Relaxed structures: AgIn5

The outermost plane of In on both faces of a (010) film of AgIn5 was replaced by Ga, Cd or Pb. The film has 12 atoms in its cell. They relaxed, at the in-plane lattice that an earlier step gave it.

A (010) film of AgIn5, about 13 Å thick, relaxed in PBEsol:
12
Lattice="4.5291 0 0 0 4.5254 0 0 0 23.7815" pbc="T T F"
In 0 0 6.172
In 2.265 2.263 6.254
In 2.265 0 8.463
Ag 0 2.263 8.488
In 0 0 10.656
In 2.265 2.263 10.656
In 2.265 0 13.125
In 0 2.263 13.126
Ag 0 0 15.293
In 2.265 2.263 15.318
In 2.265 0 17.527
In 0 2.263 17.609

A (010) film of AgIn5, about 13 Å thick, relaxed in r2SCAN:
12
Lattice="4.5291 0 0 0 4.5254 0 0 0 23.7815" pbc="T T F"
In 0 0 6.039
In 2.265 2.263 6.162
In 2.265 0 8.409
Ag 0 2.263 8.401
In 2.265 2.263 10.631
In 0 0 10.651
In 0 2.263 13.13
In 2.265 0 13.151
Ag 0 0 15.38
In 2.265 2.263 15.373
In 2.265 0 17.62
In 0 2.263 17.743

A (010) film of AgIn5, about 13 Å thick, with Ga for the outermost In, relaxed in PBEsol:
12
Lattice="4.5291 0 0 0 4.5254 0 0 0 24.4356" pbc="T T F"
Ga 0 0 6.702
Ga 2.265 2.263 6.839
In 2.265 0 8.747
Ag 0 2.263 8.723
In 0 0 10.962
In 2.265 2.263 10.965
In 2.265 0 13.471
In 0 2.263 13.474
Ag 0 0 15.712
In 2.265 2.263 15.689
Ga 2.265 0 17.597
Ga 0 2.263 17.734

A (010) film of AgIn5, about 13 Å thick, with Ga for the outermost In, relaxed in r2SCAN:
12
Lattice="4.5291 0 0 0 4.5254 0 0 0 24.4356" pbc="T T F"
Ga 0 0 6.585
Ga 2.265 2.263 6.742
Ag 0 2.263 8.629
In 2.265 0 8.678
In 2.265 2.263 10.927
In 0 0 10.972
In 2.265 0 13.509
In 0 2.263 13.463
Ag 0 0 15.807
In 2.265 2.263 15.758
Ga 2.265 0 17.693
Ga 0 2.263 17.85

A (010) film of AgIn5, about 13 Å thick, with Cd for the outermost In, relaxed in PBEsol:
12
Lattice="4.5291 0 0 0 4.5254 0 0 0 24.4356" pbc="T T F"
Cd 0 0 6.728
Cd 2.265 2.263 6.746
In 2.265 0 8.736
Ag 0 2.263 8.811
In 0 0 10.958
In 2.265 2.263 11.004
In 2.265 0 13.432
In 0 2.263 13.478
Ag 0 0 15.624
In 2.265 2.263 15.7
Cd 2.265 0 17.69
Cd 0 2.263 17.708

A (010) film of AgIn5, about 13 Å thick, with Cd for the outermost In, relaxed in r2SCAN:
12
Lattice="4.5291 0 0 0 4.5254 0 0 0 24.4356" pbc="T T F"
Cd 0 0 6.536
Cd 2.265 2.263 6.565
In 2.265 0 8.611
Ag 0 2.263 8.65
In 0 0 10.907
In 2.265 2.263 10.918
In 2.265 0 13.518
In 0 2.263 13.528
Ag 0 0 15.785
In 2.265 2.263 15.825
Cd 2.265 0 17.871
Cd 0 2.263 17.899

A (010) film of AgIn5, about 13 Å thick, with Pb for the outermost In, relaxed in PBEsol:
12
Lattice="4.5291 0 0 0 4.5254 0 0 0 24.4356" pbc="T T F"
Pb 0 0 6.545
Pb 2.265 2.263 6.509
In 2.265 0 8.812
Ag 0 2.263 8.808
In 0 0 10.983
In 2.265 2.263 11.009
In 2.265 0 13.427
In 0 2.263 13.453
Ag 0 0 15.627
In 2.265 2.263 15.623
Pb 2.265 0 17.926
Pb 0 2.263 17.891

A (010) film of AgIn5, about 13 Å thick, with Pb for the outermost In, relaxed in r2SCAN:
12
Lattice="4.5291 0 0 0 4.5254 0 0 0 24.4356" pbc="T T F"
Pb 0 0 6.43
Pb 2.265 2.263 6.401
In 2.265 0 8.732
Ag 0 2.263 8.734
In 0 0 10.955
In 2.265 2.263 10.981
In 2.265 0 13.455
In 0 2.263 13.481
Ag 0 0 15.702
In 2.265 2.263 15.704
Pb 2.265 0 18.035
Pb 0 2.263 18.006
